Relaxed structures from a DFT study of In on Cd's site in CdS (F-43m)

They can include metastable forms and reference structures, such as a clean host or a free molecule. Learned potentials proposed many of the starting structures, and made any amorphous part.

A periodic cell (Cd26InS27, charge +1), relaxed in r2SCAN:
54
Lattice="-8.8163 0 8.8163 0 8.8163 8.8163 -8.8163 8.8163 0" pbc="T T T"
Cd -2.959 2.964 0.025
Cd -5.863 5.869 0.023
Cd -5.875 2.938 2.942
Cd -2.95 0.03 2.955
Cd -0.023 2.964 2.959
Cd -8.787 5.864 2.952
Cd -5.862 8.801 2.955
S -4.406 4.402 4.41
S -7.348 7.347 4.41
S -10.275 10.277 4.412
Cd -5.86 0.029 5.858
Cd -2.939 2.942 5.878
Cd -8.798 2.962 5.859
Cd -11.749 5.891 5.881
Cd -5.875 5.88 5.878
Cd -0.027 5.87 5.864
Cd -8.815 8.819 5.893
Cd -2.958 8.802 5.861
Cd -5.887 11.757 5.885
S -10.286 7.341 7.348
S -7.344 10.281 7.347
S -7.353 4.404 7.352
S -4.407 7.348 7.353
S -13.223 10.275 7.354
S -10.279 13.218 7.353
In -8.817 0.01 8.816
Cd -5.858 2.964 8.789
Cd -8.817 5.896 8.816
Cd -2.951 5.869 8.793
Cd -11.741 8.82 8.816
Cd -5.892 8.82 8.816
Cd -8.816 11.743 8.815
S -16.203 10.24 10.245
S -10.235 16.203 10.241
S -10.279 4.405 10.282
S -13.223 7.348 10.283
S -7.346 7.342 10.287
S -10.286 10.281 10.287
S -4.406 10.274 10.28
S -13.222 13.223 10.289
S -7.347 13.214 10.28
Cd -5.883 5.889 11.749
Cd -8.818 8.821 11.741
Cd -11.75 11.756 11.745
Cd -11.756 5.882 11.757
S -10.282 7.35 13.226
S -13.225 10.29 13.226
S -7.354 10.276 13.226
S -16.16 13.225 13.228
S -10.29 13.222 13.221
S -13.222 16.157 13.223
S -10.245 10.24 16.206
S -13.224 13.223 16.159
S -16.208 16.205 16.211

A periodic cell (Cd26InS27, charge -1), relaxed in r2SCAN:
54
Lattice="-8.8163 0 8.8163 0 8.8163 8.8163 -8.8163 8.8163 0" pbc="T T T"
Cd -2.963 2.963 0.022
Cd -5.859 5.865 0.008
Cd -5.879 2.942 2.939
Cd -5.87 8.811 2.947
Cd -2.959 0.016 2.966
Cd -0.018 2.965 2.961
Cd -8.795 5.855 2.957
S -4.407 4.407 4.41
S -7.348 7.349 4.412
S -10.284 10.284 4.416
Cd -5.853 0.014 5.849
Cd -2.936 2.946 5.881
Cd -8.803 2.963 5.858
Cd -11.752 5.883 5.878
Cd -5.875 5.886 5.876
Cd -0.012 5.866 5.863
Cd -8.82 8.819 5.884
Cd -2.953 8.809 5.868
Cd -5.884 11.755 5.881
S -7.349 4.415 7.345
S -10.285 7.343 7.347
S -13.219 10.282 7.344
S -7.346 10.278 7.348
S -4.41 7.347 7.353
S -10.282 13.222 7.353
Cd -5.857 2.964 8.792
Cd -8.817 5.889 8.816
Cd -2.952 5.868 8.812
Cd -11.749 8.823 8.812
Cd -5.884 8.82 8.82
Cd -8.815 11.752 8.813
In -8.811 17.615 8.822
S -10.285 4.416 10.287
S -7.348 7.344 10.286
S -13.221 7.351 10.283
S -16.157 10.308 10.289
S -10.283 10.281 10.284
S -4.412 10.28 10.29
S -13.225 13.22 10.292
S -7.344 13.216 10.28
S -10.301 16.146 10.315
Cd -5.881 5.881 11.749
Cd -8.814 8.821 11.749
Cd -11.753 11.753 11.747
Cd -11.756 5.887 11.757
S -10.283 7.351 13.223
S -13.225 10.287 13.225
S -7.348 10.283 13.221
S -16.154 13.223 13.226
S -10.294 13.218 13.223
S -13.224 16.146 13.222
S -16.14 16.15 16.142
S -10.288 10.299 16.165
S -13.221 13.219 16.155

A periodic cell (Cd26InS27, atomic moments summing to 0.6 μB), relaxed in r2SCAN:
54
Lattice="-8.8163 0 8.8163 0 8.8163 8.8163 -8.8163 8.8163 0" pbc="T T T"
Cd -2.955 2.96 0.018
Cd -5.863 5.868 0.011
Cd -5.878 2.944 2.938
Cd -5.867 8.81 2.949
Cd -2.955 0.019 2.958
Cd -0.016 2.961 2.955
Cd -8.803 5.867 2.952
S -4.407 4.406 4.409
S -7.349 7.347 4.409
S -10.281 10.281 4.411
Cd -5.859 0.019 5.859
Cd -2.937 2.945 5.879
Cd -8.8 2.959 5.862
Cd -11.753 5.887 5.879
Cd -5.876 5.885 5.877
Cd -0.013 5.868 5.864
Cd -8.818 8.821 5.885
Cd -2.951 8.81 5.867
Cd -5.884 11.758 5.882
S -7.349 4.407 7.35
S -10.285 7.342 7.347
S -13.222 10.28 7.349
S -7.345 10.28 7.348
S -4.406 7.348 7.352
S -10.281 13.221 7.352
Cd -5.861 2.96 8.799
Cd -8.816 5.891 8.816
Cd -2.953 5.867 8.805
Cd -11.748 8.822 8.813
Cd -5.885 8.821 8.819
Cd -8.816 11.751 8.816
In -8.815 17.624 8.818
S -10.283 4.409 10.285
S -13.224 7.348 10.283
S -7.346 7.343 10.287
S -16.185 10.268 10.264
S -10.285 10.28 10.286
S -4.407 10.279 10.285
S -13.225 13.22 10.292
S -7.348 13.22 10.283
S -10.272 16.177 10.274
Cd -8.815 8.821 11.747
Cd -11.751 11.757 11.748
Cd -11.756 5.886 11.756
Cd -5.88 5.887 11.752
S -10.282 7.349 13.226
S -13.224 10.287 13.226
S -7.349 10.28 13.224
S -16.157 13.221 13.225
S -10.291 13.219 13.226
S -13.223 16.152 13.225
S -10.261 10.265 16.189
S -13.222 13.219 16.158
S -16.175 16.178 16.176

A periodic cell (Cd63InS64, charge +1), relaxed in r2SCAN:
128
Lattice="-11.755 0 11.755 0 11.755 11.755 -11.755 11.755 0" pbc="T T T"
Cd -2.963 2.966 0.03
Cd -8.797 8.8 0.028
Cd -5.885 2.945 2.944
Cd -8.81 5.871 2.944
Cd -2.945 5.887 2.945
Cd -5.871 8.813 2.944
Cd -2.959 0.033 2.96
Cd -0.029 2.965 2.962
Cd -11.724 8.797 2.959
Cd -8.796 11.731 2.959
S -4.406 4.404 4.407
S -7.347 7.345 4.408
S -10.287 10.289 4.412
S -13.218 13.22 4.413
Cd -5.877 0 5.877
Cd -8.812 2.945 5.87
Cd -2.943 2.945 5.885
Cd -11.756 5.88 5.876
Cd -5.877 5.877 5.878
Cd -14.691 8.82 5.884
Cd -8.81 8.812 5.885
Cd -2.945 8.813 5.871
Cd -11.753 11.756 5.898
Cd -8.818 14.696 5.886
S -7.348 4.404 7.349
S -10.289 7.345 7.346
S -4.407 7.346 7.349
S -13.224 10.283 7.35
S -7.345 10.288 7.346
S -16.163 13.219 7.346
S -13.22 16.163 7.347
S -10.283 13.225 7.35
Cd -8.794 0.033 8.792
Cd -5.869 2.945 8.811
Cd -11.728 2.964 8.793
Cd -14.694 5.889 8.816
Cd -8.811 5.886 8.81
Cd -2.943 5.872 8.812
Cd -17.625 8.82 8.817
Cd -11.752 8.82 8.819
Cd -5.884 8.813 8.811
Cd -0.03 8.8 8.797
Cd -2.961 11.731 8.795
Cd -14.691 11.759 8.819
Cd -8.818 11.754 8.819
Cd -11.757 14.693 8.819
Cd -5.887 14.696 8.817
Cd -8.819 17.629 8.818
S -10.29 4.412 10.289
S -13.226 7.349 10.284
S -7.346 7.345 10.289
S -16.16 10.283 10.285
S -10.285 10.285 10.286
S -4.411 10.289 10.289
S -19.097 13.219 10.291
S -13.223 13.223 10.286
S -7.349 13.225 10.284
S -16.163 16.163 10.29
S -10.283 16.159 10.284
S -13.22 19.097 10.29
Cd -8.793 2.965 11.724
Cd -2.958 8.799 11.726
In -11.755 0.005 11.755
Cd -17.634 5.881 11.753
Cd -11.755 5.901 11.755
Cd -5.876 5.881 11.756
Cd -14.692 8.821 11.758
Cd -8.819 8.821 11.752
Cd -17.612 11.756 11.756
Cd -11.755 11.757 11.755
Cd -5.898 11.757 11.754
Cd -14.691 14.693 11.752
Cd -8.819 14.693 11.757
Cd -11.754 17.613 11.755
S -13.22 4.413 13.221
S -16.164 7.345 13.221
S -10.284 7.349 13.226
S -19.098 10.289 13.222
S -13.224 10.285 13.224
S -7.349 10.283 13.226
S -22.072 13.194 13.193
S -16.16 13.225 13.226
S -10.286 13.223 13.224
S -4.412 13.219 13.22
S -19.108 16.157 13.227
S -13.225 16.159 13.226
S -7.345 16.162 13.22
S -16.154 19.11 13.226
S -10.288 19.096 13.22
S -13.188 22.074 13.192
Cd -8.817 5.889 14.692
Cd -11.758 8.821 14.691
Cd -5.884 8.821 14.692
Cd -14.692 11.754 14.691
Cd -8.819 11.759 14.691
Cd -17.625 14.696 14.692
Cd -11.753 14.693 14.691
Cd -14.692 17.628 14.691
S -13.221 7.346 16.165
S -16.165 10.289 16.165
S -10.285 10.284 16.16
S -19.109 13.228 16.156
S -13.227 13.225 16.16
S -7.346 13.219 16.164
S -22.037 16.157 16.157
S -16.164 16.165 16.163
S -10.289 16.163 16.164
S -19.101 19.103 16.164
S -13.226 19.109 16.154
S -16.154 22.038 16.155
Cd -11.754 5.881 17.634
Cd -8.818 8.82 17.625
Cd -17.633 11.759 17.632
Cd -11.757 11.757 17.611
Cd -14.694 14.696 17.623
Cd -17.633 17.636 17.632
S -13.222 10.29 19.098
S -16.157 13.229 19.109
S -10.292 13.22 19.097
S -19.102 16.166 19.101
S -13.229 16.156 19.108
S -22.039 19.111 19.111
S -16.163 19.102 19.1
S -19.109 22.038 19.109
S -16.157 16.157 22.037
S -19.11 19.11 22.038
S -13.194 13.194 22.073
S -22.074 22.075 22.074

A periodic cell (Cd26InS27, charge +1), relaxed in HSE06:
54
Lattice="-8.8163 0 8.8163 0 8.8163 8.8163 -8.8163 8.8163 0" pbc="T T T"
Cd -2.968 2.972 0.036
Cd -5.856 5.861 0.036
Cd -5.873 2.945 2.943
Cd -2.944 5.878 2.944
Cd -2.961 0.042 2.964
Cd -0.035 2.971 2.967
Cd -8.776 5.858 2.96
Cd -5.856 8.789 2.961
S -4.406 4.401 4.41
S -7.346 7.345 4.418
S -10.279 10.279 4.419
Cd -5.852 0.043 5.851
Cd -2.941 2.946 5.875
Cd -8.783 2.97 5.851
Cd -11.748 5.892 5.882
Cd -5.872 5.877 5.873
Cd -0.038 5.861 5.856
Cd -8.814 8.819 5.891
Cd -2.965 8.79 5.854
Cd -5.887 11.755 5.886
S -7.35 4.413 7.349
S -10.284 7.344 7.348
S -4.415 7.346 7.349
S -7.346 10.279 7.349
S -13.214 10.279 7.351
S -10.282 13.21 7.352
Cd -5.851 2.97 8.778
Cd -8.817 5.896 8.816
Cd -2.959 5.861 8.781
In -17.63 8.817 8.817
Cd -11.742 8.82 8.817
Cd -5.891 8.82 8.816
Cd -8.815 11.745 8.816
S -10.283 4.413 10.285
S -13.215 7.346 10.287
S -7.348 7.344 10.285
S -16.185 10.261 10.265
S -10.284 10.28 10.285
S -4.415 10.278 10.284
S -13.222 13.223 10.289
S -7.347 13.209 10.284
S -10.259 16.181 10.265
Cd -5.884 5.892 11.747
Cd -8.818 8.821 11.741
Cd -11.748 11.754 11.745
S -10.285 7.347 13.218
S -13.225 10.288 13.224
S -7.351 10.28 13.216
S -16.158 13.225 13.228
S -10.288 13.223 13.221
S -13.223 16.157 13.225
S -10.263 10.26 16.188
S -13.226 13.225 16.159
S -16.184 16.182 16.186

A periodic cell (Cd26InS27, net moment 1 μB), relaxed in HSE06:
54
Lattice="-8.8163 0 8.8163 0 8.8163 8.8163 -8.8163 8.8163 0" pbc="T T T"
Cd -2.955 2.96 0.018
Cd -5.863 5.868 0.011
Cd -5.878 2.944 2.938
Cd -5.867 8.81 2.949
Cd -2.955 0.019 2.958
Cd -0.016 2.961 2.955
Cd -8.803 5.867 2.952
S -4.407 4.406 4.409
S -7.349 7.347 4.409
S -10.281 10.281 4.411
Cd -5.859 0.019 5.859
Cd -2.937 2.945 5.879
Cd -8.8 2.959 5.862
Cd -11.753 5.887 5.879
Cd -5.876 5.885 5.877
Cd -0.013 5.868 5.864
Cd -8.818 8.821 5.885
Cd -2.951 8.81 5.867
Cd -5.884 11.758 5.882
S -7.349 4.407 7.35
S -10.285 7.342 7.347
S -13.222 10.28 7.349
S -7.345 10.28 7.348
S -4.406 7.348 7.352
S -10.281 13.221 7.352
Cd -5.861 2.96 8.799
Cd -8.816 5.891 8.816
Cd -2.953 5.867 8.805
Cd -11.748 8.822 8.813
Cd -5.885 8.821 8.819
Cd -8.816 11.751 8.816
In -8.815 17.624 8.818
S -10.283 4.409 10.285
S -13.224 7.348 10.283
S -7.346 7.343 10.287
S -16.185 10.268 10.264
S -10.285 10.28 10.286
S -4.407 10.279 10.285
S -13.225 13.22 10.292
S -7.348 13.22 10.283
S -10.272 16.177 10.274
Cd -8.815 8.821 11.747
Cd -11.751 11.757 11.748
Cd -11.756 5.886 11.756
Cd -5.88 5.887 11.752
S -10.282 7.349 13.226
S -13.224 10.287 13.226
S -7.349 10.28 13.224
S -16.157 13.221 13.225
S -10.291 13.219 13.226
S -13.223 16.152 13.225
S -10.261 10.265 16.189
S -13.222 13.219 16.158
S -16.175 16.178 16.176

A periodic cell (Cd26InS27, charge -1), relaxed in HSE06:
54
Lattice="-8.8163 0 8.8163 0 8.8163 8.8163 -8.8163 8.8163 0" pbc="T T T"
Cd -2.952 2.956 0.015
Cd -5.878 2.946 2.938
Cd -2.956 0.01 2.961
Cd -0.013 2.959 2.953
Cd -8.811 5.866 2.95
S -4.407 4.41 4.409
S -7.345 7.346 4.407
S -10.287 10.288 4.412
Cd -5.857 0.01 5.855
Cd -2.936 2.95 5.88
Cd -8.807 2.954 5.868
Cd -11.755 5.879 5.875
Cd -5.873 5.889 5.876
Cd -8.82 8.821 5.875
Cd -2.943 8.818 5.876
S -7.345 4.413 7.342
S -10.285 7.343 7.347
S -13.222 10.286 7.342
S -7.347 10.28 7.349
S -10.283 13.227 7.349
S -4.404 7.347 7.351
Cd -5.864 2.958 8.799
Cd -14.68 5.871 8.816
Cd -8.817 5.882 8.816
Cd -2.949 5.871 8.818
Cd -11.757 8.823 8.811
Cd -5.876 8.822 8.821
Cd -8.816 11.761 8.815
In -8.811 17.606 8.822
S -10.29 4.413 10.291
S -13.226 7.348 10.286
S -7.348 7.343 10.286
S -16.17 10.297 10.278
S -10.284 10.28 10.284
S -4.407 10.284 10.291
S -13.226 13.216 10.289
S -7.343 13.224 10.284
S -10.301 16.156 10.305
Cd -11.758 5.89 11.757
Cd -5.878 5.878 11.754
Cd -14.692 8.819 11.756
Cd -8.814 8.822 11.756
Cd -11.757 11.757 11.752
S -10.286 7.348 13.228
S -13.223 10.279 13.226
S -7.344 10.287 13.224
S -16.159 13.218 13.225
S -10.288 13.214 13.226
S -13.224 16.148 13.224
Cd -8.819 5.871 14.682
Cd -14.695 11.758 14.693
S -16.145 16.157 16.145
S -10.275 10.286 16.179
S -13.22 13.215 16.16

A periodic cell (Cd26InS27, charge +1), relaxed in DD-RSH-CAM:
54
Lattice="-8.8163 0 8.8163 0 8.8163 8.8163 -8.8163 8.8163 0" pbc="T T T"
Cd -2.966 2.97 0.035
Cd -5.858 5.862 0.035
Cd -5.873 2.944 2.943
Cd -2.944 5.878 2.944
Cd -2.959 0.04 2.962
Cd -0.034 2.969 2.965
Cd -8.778 5.86 2.958
Cd -5.858 8.79 2.96
S -4.407 4.401 4.41
S -7.346 7.345 4.417
S -10.279 10.279 4.418
Cd -5.854 0.041 5.853
Cd -2.941 2.946 5.875
Cd -8.784 2.967 5.852
Cd -11.748 5.891 5.882
Cd -5.872 5.877 5.873
Cd -0.036 5.863 5.858
Cd -8.814 8.819 5.891
Cd -2.963 8.791 5.856
Cd -5.886 11.755 5.886
S -7.35 4.412 7.349
S -10.284 7.344 7.348
S -4.414 7.346 7.349
S -7.346 10.28 7.349
S -13.215 10.279 7.351
S -10.281 13.212 7.352
Cd -5.853 2.968 8.78
Cd -8.817 5.895 8.816
Cd -2.957 5.862 8.783
In -17.63 8.817 8.817
Cd -11.742 8.819 8.817
Cd -5.89 8.82 8.817
Cd -8.815 11.745 8.816
S -10.283 4.412 10.284
S -13.217 7.347 10.286
S -7.348 7.344 10.286
S -16.19 10.257 10.26
S -10.284 10.281 10.285
S -4.414 10.279 10.284
S -13.222 13.223 10.289
S -7.347 13.21 10.284
S -10.254 16.187 10.26
Cd -5.884 5.891 11.748
Cd -8.818 8.82 11.742
Cd -11.748 11.754 11.745
S -10.285 7.348 13.219
S -13.225 10.288 13.224
S -7.351 10.28 13.217
S -16.158 13.226 13.228
S -10.287 13.224 13.221
S -13.223 16.158 13.225
S -10.258 10.256 16.193
S -13.226 13.226 16.16
S -16.189 16.187 16.191

A periodic cell (Cd26InS27, net moment 1 μB), relaxed in DD-RSH-CAM:
54
Lattice="-8.8163 0 8.8163 0 8.8163 8.8163 -8.8163 8.8163 0" pbc="T T T"
Cd -2.955 2.96 0.018
Cd -5.863 5.868 0.011
Cd -5.878 2.944 2.938
Cd -5.867 8.81 2.949
Cd -2.955 0.019 2.958
Cd -0.016 2.961 2.955
Cd -8.803 5.867 2.952
S -4.407 4.406 4.409
S -7.349 7.347 4.409
S -10.281 10.281 4.411
Cd -5.859 0.019 5.859
Cd -2.937 2.945 5.879
Cd -8.8 2.959 5.862
Cd -11.753 5.887 5.879
Cd -5.876 5.885 5.877
Cd -0.013 5.868 5.864
Cd -8.818 8.821 5.885
Cd -2.951 8.81 5.867
Cd -5.884 11.758 5.882
S -7.349 4.407 7.35
S -10.285 7.342 7.347
S -13.222 10.28 7.349
S -7.345 10.28 7.348
S -4.406 7.348 7.352
S -10.281 13.221 7.352
Cd -5.861 2.96 8.799
Cd -8.816 5.891 8.816
Cd -2.953 5.867 8.805
Cd -11.748 8.822 8.813
Cd -5.885 8.821 8.819
Cd -8.816 11.751 8.816
In -8.815 17.624 8.818
S -10.283 4.409 10.285
S -13.224 7.348 10.283
S -7.346 7.343 10.287
S -16.185 10.268 10.264
S -10.285 10.28 10.286
S -4.407 10.279 10.285
S -13.225 13.22 10.292
S -7.348 13.22 10.283
S -10.272 16.177 10.274
Cd -8.815 8.821 11.747
Cd -11.751 11.757 11.748
Cd -11.756 5.886 11.756
Cd -5.88 5.887 11.752
S -10.282 7.349 13.226
S -13.224 10.287 13.226
S -7.349 10.28 13.224
S -16.157 13.221 13.225
S -10.291 13.219 13.226
S -13.223 16.152 13.225
S -10.261 10.265 16.189
S -13.222 13.219 16.158
S -16.175 16.178 16.176

A periodic cell (Cd26InS27, charge -1), relaxed in DD-RSH-CAM:
54
Lattice="-8.8163 0 8.8163 0 8.8163 8.8163 -8.8163 8.8163 0" pbc="T T T"
Cd -2.949 2.953 0.015
Cd -5.878 2.945 2.938
Cd -8.811 5.868 2.949
Cd -2.953 0.009 2.959
Cd -0.012 2.957 2.95
S -4.407 4.41 4.409
S -7.345 7.347 4.406
S -10.287 10.288 4.411
Cd -5.86 0.009 5.858
Cd -2.936 2.949 5.88
Cd -8.808 2.951 5.87
Cd -11.755 5.879 5.875
Cd -5.873 5.889 5.876
Cd -8.82 8.821 5.875
Cd -2.941 8.818 5.878
S -7.345 4.412 7.342
S -10.285 7.343 7.347
S -13.223 10.286 7.342
S -7.347 10.28 7.349
S -10.283 13.228 7.349
S -4.403 7.347 7.35
Cd -5.867 2.956 8.8
Cd -14.682 5.873 8.815
Cd -8.817 5.882 8.816
Cd -2.947 5.873 8.819
Cd -11.758 8.823 8.811
Cd -5.876 8.821 8.821
Cd -8.816 11.761 8.815
In -8.812 17.607 8.822
S -10.29 4.412 10.291
S -13.227 7.349 10.285
S -7.348 7.344 10.286
S -16.18 10.287 10.268
S -10.284 10.28 10.284
S -4.406 10.284 10.291
S -13.227 13.216 10.287
S -7.343 13.225 10.284
S -10.29 16.166 10.295
Cd -11.758 5.89 11.757
Cd -5.878 5.878 11.754
Cd -14.694 8.82 11.754
Cd -8.814 8.822 11.756
Cd -11.757 11.757 11.752
S -10.286 7.349 13.229
S -13.223 10.278 13.226
S -7.345 10.287 13.225
S -16.161 13.218 13.224
S -10.287 13.214 13.227
S -13.224 16.149 13.224
Cd -8.819 5.873 14.684
Cd -14.695 11.758 14.693
S -10.266 10.276 16.188
S -13.22 13.215 16.161
S -16.155 16.167 16.156
